Computed properties of LaAu2Si2 (P4/nmm)

LaAu2Si2 was built from UAu2Si2 (P4/nmm) by replacing U by La.

The geometry is from PBEsol (our DFT code, 420 eV cutoff) under symmetry constraints. Values from the hybrid HSE06 (our DFT code), the machine-learned potential PET-OMat-S and r2SCAN (VASP) follow a separate relaxation.

Computing times, on virtual CPUs of a shared AMD EPYC server
Method | k-points | One run
PBEsol (our DFT code) | 8×8×4 | 58 s on 1 CPU
r2SCAN (VASP) | 8×8×4 | not given
HISS (our DFT code) | 8×8×4 | 4.8 min on 8 CPUs
HSE06 (our DFT code) | 8×8×4 | 2.8 min on 16 CPUs
PET-OMat-S | n/a | under 1 s on 1 CPU
One run is the wall time to compute the 10-atom cell from scratch, at fixed geometry with those k-points, plus any analysis of its bands, orbitals and charges, which differs between methods.

HSE06 tends to make a metal's bands too wide and its moments too large, so a GGA is often nearer to measurement. The density of states is a broadened average over interpolated bands, and can be 20% or more from the value at the Fermi level itself.

{"space_group": "P4/nmm (No. 129, origin choice 1)", "abc_angstrom": [4.391, 4.391, 9.973], "angles": [90, 90, 90], "sites": [["Si", "2b", 0, 0, 0.5], ["Si", "2c", 0.5, 0, 0.1317], ["Au", "2a", 0, 0, 0], ["Au", "2c", 0.5, 0, 0.3781], ["La", "2c", 0, 0.5, 0.2536]]}

At 0 K, PBEsol finds no imaginary vibration at the zone centre.

Property | Method and value
Formation energy (eV/atom) | PBEsol gives −0.710, HSE06 gives −0.662, PET-OMat-S gives −0.660, r2SCAN gives −0.678
Volume per atom (Å³) | PBEsol gives 19.23, HSE06 gives 19.61, PET-OMat-S gives 19.98, r2SCAN gives 19.71
Bulk modulus (GPa) | PBEsol gives 122, PET-OMat-S gives 104, r2SCAN gives 117
Density of states at E_F (states/eV per atom) | PBEsol gives 0.30, HSE06 gives 0.23, r2SCAN gives 0.28
Shear modulus (GPa) | PBEsol gives 45, PET-OMat-S gives 40, r2SCAN gives 42
Debye temperature from elasticity (K) | PBEsol gives 263, PET-OMat-S gives 248, r2SCAN gives 255
Highest phonon at Γ (cm⁻¹) | PBEsol gives 347, PET-OMat-S gives 314, r2SCAN gives 332

It has no band gap in PBEsol. It has none in HISS or HSE06 either.